Relaxed structures: KLiTi4O8

One point defect at a time was put into KLiTi4O8: O vacancy (3-fold site); O vacancy (4-fold site); O interstitial. The perfect cell has 28 atoms. Its lattice was held, and the atoms relaxed.

A neutral O vacancy (3-fold site) in KLiTi4O8 (F-43m), 28-atom cell, relaxed in PBE (VASP):
27
Lattice="0 4.3899 -4.3899 0 4.3899 4.3899 8.7798 0 0" pbc="T T T"
O 5.048 5.075 -3.347
Ti 5.722 3.227 -3.227
O 7.625 3.125 -3.125
K 2.583 2.491 -2.491
K 6.46 6.567 -2.177
O 7.521 1.165 -1.165
O 5.63 3.105 -1.182
O 3.089 5.639 -1.249
Ti 1.092 5.46 -1.07
Ti 5.47 1.034 -1.034
Ti 7.729 3.236 -1.048
O 0.954 3.469 -0.943
O 7.884 5.246 -0.856
O 3.315 0.819 -0.819
O 5.048 7.737 -0.685
Li 0.087 0.069 -0.069
Li 4.469 4.487 -0.097
O 7.894 3.462 0.928
O 0.954 5.333 0.921
Ti 3.211 1.333 1.045
Ti 1.036 3.327 1.063
O 3.192 3.259 1.131
O 1.22 1.262 1.205
Ti 7.729 5.438 1.154
O 5.63 5.572 1.285
O 1.22 3.185 3.128
Ti 3.211 3.344 3.057

A neutral O vacancy (4-fold site) in KLiTi4O8 (F-43m), 28-atom cell, relaxed in PBE (VASP):
27
Lattice="0 4.3899 -4.3899 0 4.3899 4.3899 8.7798 0 0" pbc="T T T"
Li 8.759 4.332 -4.332
O 3.587 3.571 -3.571
Ti 5.495 3.349 -3.349
O 7.594 3.141 -3.141
O 1.303 5.523 -3.04
K 2.127 2.38 -2.38
K 6.515 6.475 -2.085
O 5.621 3.223 -1.288
Ti 5.492 1.17 -1.17
O 7.526 1.209 -1.209
Ti 7.69 3.243 -1.051
O 1.303 7.43 -1.133
O 3.432 1.007 -1.007
Ti 1 5.438 -1.048
O 0.875 3.413 -0.794
O 7.89 5.216 -0.826
Li 4.57 4.26 0.13
O 5.266 0.988 0.774
Ti 3.299 1.165 0.906
O 7.827 3.439 0.951
O 0.875 5.184 0.977
Ti 1.03 3.248 1.142
Ti 7.69 5.441 1.147
O 5.621 5.678 1.167
O 3.195 3.113 1.277
Ti 3.299 3.484 3.225
O 5.266 3.616 3.402

A neutral O interstitial in KLiTi4O8 (F-43m), 28-atom cell, relaxed in PBE (VASP):
29
Lattice="0 4.3899 -4.3899 0 4.3899 4.3899 8.7798 0 0" pbc="T T T"
Li 0.027 4.417 -4.264
O 2.347 3.915 -3.882
O 6.526 4.947 -3.828
Ti 5.786 3.403 -3.151
Ti 3.069 5.423 -3.146
O 4.391 4.359 -2.327
Ti 8.037 3.127 -1.158
O 6.029 3.076 -1.069
Ti 0.815 5.677 -1.144
O 2.862 5.773 -1.067
Ti 5.777 1.241 -0.978
O 7.769 5.263 -0.958
Ti 3.074 7.592 -1.021
O 1.094 3.557 -0.944
Li 4.316 4.199 -0.356
O 4.839 7.621 -0.407
O 4.042 1.51 -0.267
O 7.924 3.436 0.827
O 0.9 5.399 0.83
Ti 1.071 3.457 1.118
Ti 7.729 5.39 1.092
O 1.097 1.45 1.28
O 7.775 7.383 1.272
O 3.098 3.406 1.48
O 5.707 5.579 1.465
K 6.16 2.36 2.14
K 2.722 6.425 2.087
O 0.892 3.219 3.041
O 7.924 5.585 3.025
